Fe6CoPt2Ru (P4mm)

This crystal was built from Fe6CoPt2Ni (P4mm; itself made from Fe3Ni2 by substitution) by replacing Ni by Ru.

How was it computed?
Structure relaxed by PBEsol in the program VASP. Also run on that structure: r2SCAN (VASP). Relaxed separately: the machine-learned potential SevenNet-0.

Computing times, on virtual CPUs of a shared Intel Xeon server
Method | k-points | One run
PBEsol (VASP) | 12×12×2 | 3.2 min on 16 CPUs
r2SCAN (VASP) | 12×12×2 | 9.3 min on 16 CPUs
SevenNet-0 | n/a | under 1 s on 1 CPU
One run is the wall time to compute the 10-atom cell from scratch, at fixed geometry with those k-points, plus any analysis of its bands, orbitals and charges, which differs between methods.

The density of states is a broadened average over interpolated bands, and can be 20% or more from the value at the Fermi level itself. The spins were started parallel, and another order may lie lower.

Where are the atoms?
The crystal is tetragonal (P4mm). Its primitive cell in fractional coordinates:
a, b, c = 2.706, 2.706, 16.627 Å; α, β, γ = 90°, 90°, 90°
Fe 0 0 0.9196
Fe 0 0 0.0957
Fe 0 0 0.2737
Fe 0 0 0.495
Fe 0 0 0.7157
Fe 0.5 0.5 0.0068
Co 0.5 0.5 0.1824
Ru 0.5 0.5 0.8216
Pt 0.5 0.5 0.3839
Pt 0.5 0.5 0.6057

What does the calculation predict?
Property | PBEsol | SevenNet-0 | r2SCAN
Formation energy (eV/atom) | −0.028 | −0.094 | n/a
Spin moment per atom (μB) | 1.70 | n/a | 1.96
Volume per atom (Å³) | 12.17 | 12.82 | n/a
Bulk modulus (GPa) | n/a | 181 | n/a
Density of states at E_F (states/eV per atom) | 0.92 | n/a | 0.72

It has no band gap in PBEsol, and the states at the Fermi level are mainly Fe d.

What is known of its stability?
At 0 K, SevenNet-0 finds no imaginary vibration at the zone centre.